Relaxed structures: AgAl7

In AgAl7, every Ag atom was replaced by Cu, Ru or Pt. Each began in the structure of AgAl7, and the atoms and the lattice relaxed within its symmetry.

AgAl7 (Fmmm), relaxed in r2SCAN (our DFT code):
{"group": "Fmmm", "cell": {"a": 5.711, "b": 7.979, "c": 11.383}, "sites": [["Ag", "4a", 0, 0, 0], ["Al", "4b", 0, 0, 0.5], ["Al", "8i", 0, 0, 0.2515], ["Al", "16j", 0.25, 0.25, 0.1264]]}

AgAl7 (Fmmm), relaxed in PBEsol (our DFT code):
{"group": "Fmmm", "cell": {"a": 5.725, "b": 7.998, "c": 11.391}, "sites": [["Ag", "4a", 0, 0, 0], ["Al", "4b", 0, 0, 0.5], ["Al", "8i", 0, 0, 0.2507], ["Al", "16j", 0.25, 0.25, 0.1259]]}

AgAl7 (Fmmm), relaxed in LDA (GPAW):
{"group": "Fmmm", "cell": {"a": 5.681, "b": 7.936, "c": 11.297}, "sites": [["Ag", "4a", 0, 0, 0], ["Al", "4b", 0, 0, 0.5], ["Al", "8i", 0, 0, 0.2506], ["Al", "16j", 0.25, 0.25, 0.1258]]}

AgAl7 (Fmmm), relaxed in r2SCAN+SOC (our DFT code):
{"group": "Fmmm", "cell": {"a": 5.718, "b": 7.974, "c": 11.373}, "sites": [["Ag", "4a", 0, 0, 0], ["Al", "4b", 0, 0, 0.5], ["Al", "8i", 0, 0, 0.2514], ["Al", "16j", 0.25, 0.25, 0.1264]]}

CuAl7 (Fmmm), relaxed in r2SCAN (our DFT code):
{"group": "Fmmm", "cell": {"a": 5.624, "b": 7.825, "c": 11.153}, "sites": [["Al", "4b", 0, 0, 0.5], ["Al", "8i", 0, 0, 0.2457], ["Al", "16j", 0.25, 0.25, 0.1229], ["Cu", "4a", 0, 0, 0]]}

CuAl7 (Fmmm), relaxed in PBEsol (our DFT code):
{"group": "Fmmm", "cell": {"a": 5.638, "b": 7.855, "c": 11.176}, "sites": [["Al", "4b", 0, 0, 0.5], ["Al", "8i", 0, 0, 0.2449], ["Al", "16j", 0.25, 0.25, 0.1227], ["Cu", "4a", 0, 0, 0]]}

CuAl7 (Fmmm), relaxed in r2SCAN+SOC (our DFT code):
{"group": "Fmmm", "cell": {"a": 5.629, "b": 7.825, "c": 11.145}, "sites": [["Al", "4b", 0, 0, 0.5], ["Al", "8i", 0, 0, 0.2457], ["Al", "16j", 0.25, 0.25, 0.123], ["Cu", "4a", 0, 0, 0]]}

RuAl7 (Fmmm), relaxed in PBEsol (our DFT code):
{"group": "Fmmm", "cell": {"a": 5.473, "b": 7.812, "c": 11.241}, "sites": [["Al", "4b", 0, 0, 0.5], ["Al", "8i", 0, 0, 0.2425], ["Al", "16j", 0.25, 0.25, 0.122], ["Ru", "4a", 0, 0, 0]]}

RuAl7 (Fmmm), relaxed in LDA (GPAW):
{"group": "Fmmm", "cell": {"a": 5.431, "b": 7.753, "c": 11.17}, "sites": [["Al", "4b", 0, 0, 0.5], ["Al", "8i", 0, 0, 0.2425], ["Al", "16j", 0.25, 0.25, 0.122], ["Ru", "4a", 0, 0, 0]]}

RuAl7 (Fmmm), relaxed in r2SCAN+SOC (our DFT code):
{"group": "Fmmm", "cell": {"a": 5.479, "b": 7.802, "c": 11.199}, "sites": [["Al", "4b", 0, 0, 0.5], ["Al", "8i", 0, 0, 0.2431], ["Al", "16j", 0.25, 0.25, 0.1223], ["Ru", "4a", 0, 0, 0]]}

PtAl7 (Fmmm), relaxed in r2SCAN (our DFT code):
{"group": "Fmmm", "cell": {"a": 5.696, "b": 7.77, "c": 11.093}, "sites": [["Al", "4b", 0, 0, 0.5], ["Al", "8i", 0, 0, 0.2485], ["Al", "16j", 0.25, 0.25, 0.124], ["Pt", "4a", 0, 0, 0]]}

PtAl7 (Fmmm), relaxed in PBEsol (our DFT code):
{"group": "Fmmm", "cell": {"a": 5.709, "b": 7.792, "c": 11.101}, "sites": [["Al", "4b", 0, 0, 0.5], ["Al", "8i", 0, 0, 0.2479], ["Al", "16j", 0.25, 0.25, 0.1237], ["Pt", "4a", 0, 0, 0]]}

PtAl7 (Fmmm), relaxed in r2SCAN+SOC (our DFT code):
{"group": "Fmmm", "cell": {"a": 5.697, "b": 7.764, "c": 11.087}, "sites": [["Al", "4b", 0, 0, 0.5], ["Al", "8i", 0, 0, 0.2485], ["Al", "16j", 0.25, 0.25, 0.1239], ["Pt", "4a", 0, 0, 0]]}

CuAl7 (Fmmm), held on the lattice of AgAl7, relaxed in r2SCAN (our DFT code):
{"group": "Fmmm", "cell": {"a": 5.714, "b": 7.978, "c": 11.377}, "sites": [["Al", "4b", 0, 0, 0.5], ["Al", "8i", 0, 0, 0.2453], ["Al", "16j", 0.25, 0.25, 0.1228], ["Cu", "4a", 0, 0, 0]]}

CuAl7 (Fmmm), held on the lattice of AgAl7, relaxed in PBEsol (our DFT code):
{"group": "Fmmm", "cell": {"a": 5.725, "b": 7.998, "c": 11.391}, "sites": [["Al", "4b", 0, 0, 0.5], ["Al", "8i", 0, 0, 0.2443], ["Al", "16j", 0.25, 0.25, 0.1225], ["Cu", "4a", 0, 0, 0]]}

CuAl7 (Fmmm), held on the lattice of AgAl7, relaxed in r2SCAN+SOC (our DFT code):
{"group": "Fmmm", "cell": {"a": 5.718, "b": 7.974, "c": 11.373}, "sites": [["Al", "4b", 0, 0, 0.5], ["Al", "8i", 0, 0, 0.2453], ["Al", "16j", 0.25, 0.25, 0.1228], ["Cu", "4a", 0, 0, 0]]}
